Computed properties of Hg3Pb2Se5 (R3m)

This crystal was modelled from Hg3Zn2Se5 (R3m; itself made from HgSe by substitution) by replacing Zn by Pb.

How was it computed?
Our DFT code relaxed the cell in r2SCAN, with our DFT code's soft PAW datasets, plane waves to 500 eV, Gaussian smearing of 0.02 eV. That geometry also served for the hybrid HSE06 (VASP). A copy was also relaxed with PBEsol (our DFT code).

Computing times, on virtual CPUs of a shared AMD EPYC server
Method | k-points | One run
r2SCAN (our DFT code) | 6×6×6 | 2.7 min on 1 CPU
PBEsol (our DFT code) | 6×6×6 | 96 s on 1 CPU
r2SCANh (VASP) | 4×4×4 | not given
HSE06 (VASP) | 4×4×4 | not given
One run is the wall time to compute the 10-atom cell from scratch, at fixed geometry with those k-points, plus any analysis of its bands, orbitals and charges, which differs between methods.

An atom moved by 1.0 Å as the cell relaxed, so its bonds may not be those that it was built with. A machine-learned potential finds that this structure, once disturbed, distorts and gains at least 54 meV per atom. Spin-orbit coupling is left out of the properties listed below, though the crystal holds Hg and Pb.

Where are the atoms?
data_Hg3Pb2Se5
_symmetry_space_group_name_H-M 'R3m'
_symmetry_Int_Tables_number 160
_cell_length_a 4.386
_cell_length_b 4.386
_cell_length_c 59.654
_cell_angle_alpha 90
_cell_angle_beta 90
_cell_angle_gamma 120
loop_
_atom_site_label
_atom_site_fract_x
_atom_site_fract_y
_atom_site_fract_z
Pb1 0 0 0.0062
Pb2 0 0 0.5959
Se1 0 0 0.649
Se2 0 0 0.2392
Se3 0 0 0.8463
Se4 0 0 0.4534
Se5 0 0 0.06
Hg1 0 0 0.1926
Hg2 0 0 0.8
Hg3 0 0 0.4073

What does the calculation predict?
Property | Method and value
Band gap (eV) | r2SCAN gives 0.20, HSE06 gives 0.59, PBEsol gives 0.00
Formation energy (eV/atom) | r2SCAN gives −0.323, PBEsol gives −0.228
Volume per atom (Å³) | r2SCAN gives 33.13, PBEsol gives 32.23
Highest TO phonon at Γ (cm⁻¹) | r2SCAN gives 172, PBEsol gives 171

The r2SCAN gap is so narrow that the bands may be crossed or inverted. mBJ in the program VASP has no result, as it failed a test of convergence.

What is known of its stability?
At 0 K, r2SCAN finds a vibration that is very soft or unstable.